Orthorhombic PbZnTe2 from first principles

PbZnTe2 was modelled from PbCdTe2 (Amm2; itself made from PbSe by substitution) by replacing Cd by Zn.

VASP relaxed the cell in r2SCAN+rVV10, with PBE PAW potentials (Zn, Te, Pb_d), a 450 eV cutoff, Gaussian smearing of 0.1 eV. That geometry also served for the hybrid HSE06 (VASP). A copy was also relaxed with rev-vdW-DF2 (VASP).

Computing times, on virtual CPUs of a shared Intel Xeon server
Method | k-points | One run
r2SCAN+rVV10 (VASP) | 8×9×9 | 3.8 min on 16 CPUs
rev-vdW-DF2 (VASP) | 8×9×9 | 4.1 min on 1 CPU
HSE06 (VASP) | 8×8×8 | 33 min on 16 CPUs
One run is the wall time to compute the 4-atom cell from scratch, at fixed geometry with those k-points, plus any analysis of its bands, orbitals and charges, which differs between methods. HSE06 (VASP) takes its exact exchange from every second k-point along each axis.

An atom moved by 0.9 Å as the cell relaxed, so its bonds may not be those that it was built with. The cell's proportions changed by 27% as it relaxed. A machine-learned potential finds that this structure, once disturbed, distorts and gains at least 77 meV per atom. In a related crystal, the mean Fermi velocity still moved on a denser k-mesh. The Fermi velocity is from interpolated bands, which at times puts it 10 to 20% too low. HSE06 tends to make a metal's bands too wide and its moments too large, so a GGA is often nearer to measurement. The density of states is a broadened average over interpolated bands, and can be 20% or more from the value at the Fermi level itself.

data_PbZnTe2
_symmetry_space_group_name_H-M 'Amm2'
_symmetry_Int_Tables_number 38
_cell_length_a 4.03
_cell_length_b 4.042
_cell_length_c 14.598
_cell_angle_alpha 90
_cell_angle_beta 90
_cell_angle_gamma 90
loop_
_atom_site_label
_atom_site_fract_x
_atom_site_fract_y
_atom_site_fract_z
Zn1 0.5 0 0.3532
Te1 0.5 0 0.1725
Te2 0 0 0.8955
Pb1 0 0 0.5788

Property | r2SCAN+rVV10 | HSE06 | rev-vdW-DF2
Formation energy (eV/atom) | −0.243 | n/a | −0.180
Volume per atom (Å³) | 29.72 | n/a | 30.06
Density of states at E_F (states/eV per atom) | 0.44 | 0.34 | 0.50
Mean Fermi velocity (10⁵ m/s) | 4.9 | 6.0 | 4.9

It has no band gap in r2SCAN+rVV10, and the states at the Fermi level are mainly Te p. It has none in HSE06 either.